Relaxed structures: Sn3SiO8

Biaxial strain was applied to Sn3SiO8 in the (100) plane. Positive strain is tensile. Indices refer to the conventional cell of the ordered crystal (Cmmm). The atoms and the rest of the lattice relaxed, so that the only stress is the imposed one.

Sn3SiO8 (Cmmm), relaxed in PBE+D3(BJ) (CP2K):
{"group": "Cmmm", "cell": {"a": 6.565, "b": 6.596, "c": 6.28}, "sites": [["O", "4g", 0.2191, 0.5, 0], ["O", "4h", 0.1911, 0.5, 0.5], ["O", "8n", 0, 0.1823, 0.221], ["Si", "2a", 0, 0, 0], ["Sn", "2d", 0, 0, 0.5], ["Sn", "4l", 0, 0.5, 0.2384]]}

Sn3SiO8 (Cmmm), +1% biaxial strain in the (100) plane, relaxed in PBE (GPAW):
{"group": "Cmmm", "cell": {"a": 6.568, "b": 6.68, "c": 6.276}, "sites": [["O", "4g", 0.2164, 0.5, 0], ["O", "4h", 0.1913, 0.5, 0.5], ["O", "8n", 0, 0.1828, 0.2232], ["Si", "2a", 0, 0, 0], ["Sn", "2d", 0, 0, 0.5], ["Sn", "4l", 0, 0.5, 0.2394]]}

Sn3SiO8 (Cmmm), +1% biaxial strain in the (100) plane, relaxed in PBE+D3(BJ) (CP2K):
{"group": "Cmmm", "cell": {"a": 6.541, "b": 6.664, "c": 6.345}, "sites": [["O", "4g", 0.2186, 0.5, 0], ["O", "4h", 0.1905, 0.5, 0.5], ["O", "8n", 0, 0.1819, 0.2211], ["Si", "2a", 0, 0, 0], ["Sn", "2d", 0, 0, 0.5], ["Sn", "4l", 0, 0.5, 0.2383]]}

Sn3SiO8 (Cmmm), +2% biaxial strain in the (100) plane, relaxed in PBE (GPAW):
{"group": "Cmmm", "cell": {"a": 6.541, "b": 6.746, "c": 6.338}, "sites": [["O", "4g", 0.2159, 0.5, 0], ["O", "4h", 0.1906, 0.5, 0.5], ["O", "8n", 0, 0.1824, 0.2234], ["Si", "2a", 0, 0, 0], ["Sn", "2d", 0, 0, 0.5], ["Sn", "4l", 0, 0.5, 0.2393]]}

Sn3SiO8 (Cmmm), +2% biaxial strain in the (100) plane, relaxed in PBE+D3(BJ) (CP2K):
{"group": "Cmmm", "cell": {"a": 6.518, "b": 6.73, "c": 6.407}, "sites": [["O", "4g", 0.2182, 0.5, 0], ["O", "4h", 0.1899, 0.5, 0.5], ["O", "8n", 0, 0.1815, 0.2212], ["Si", "2a", 0, 0, 0], ["Sn", "2d", 0, 0, 0.5], ["Sn", "4l", 0, 0.5, 0.2383]]}

Sn3SiO8 (Cmmm), +3% biaxial strain in the (100) plane, relaxed in PBE (GPAW):
{"group": "Cmmm", "cell": {"a": 6.516, "b": 6.812, "c": 6.4}, "sites": [["O", "4g", 0.2155, 0.5, 0], ["O", "4h", 0.19, 0.5, 0.5], ["O", "8n", 0, 0.182, 0.2235], ["Si", "2a", 0, 0, 0], ["Sn", "2d", 0, 0, 0.5], ["Sn", "4l", 0, 0.5, 0.2393]]}

Sn3SiO8 (Cmmm), +3% biaxial strain in the (100) plane, relaxed in PBE+D3(BJ) (CP2K):
{"group": "Cmmm", "cell": {"a": 6.496, "b": 6.796, "c": 6.47}, "sites": [["O", "4g", 0.2178, 0.5, 0], ["O", "4h", 0.1894, 0.5, 0.5], ["O", "8n", 0, 0.1811, 0.2213], ["Si", "2a", 0, 0, 0], ["Sn", "2d", 0, 0, 0.5], ["Sn", "4l", 0, 0.5, 0.2382]]}

Sn3SiO8 (Cmmm), +3% biaxial strain in the (100) plane, other dimensions held, relaxed in PBE (GPAW):
{"group": "Cmmm", "cell": {"a": 6.595, "b": 6.812, "c": 6.4}, "sites": [["O", "4g", 0.2149, 0.5, 0], ["O", "4h", 0.1902, 0.5, 0.5], ["O", "8n", 0, 0.1815, 0.2232], ["Si", "2a", 0, 0, 0], ["Sn", "2d", 0, 0, 0.5], ["Sn", "4l", 0, 0.5, 0.2393]]}

Sn3SiO8 (Cmmm), +3% biaxial strain in the (100) plane, other dimensions held, relaxed in PBE+D3(BJ) (CP2K):
{"group": "Cmmm", "cell": {"a": 6.562, "b": 6.796, "c": 6.47}, "sites": [["O", "4g", 0.2176, 0.5, 0], ["O", "4h", 0.1896, 0.5, 0.5], ["O", "8n", 0, 0.1808, 0.221], ["Si", "2a", 0, 0, 0], ["Sn", "2d", 0, 0, 0.5], ["Sn", "4l", 0, 0.5, 0.2382]]}
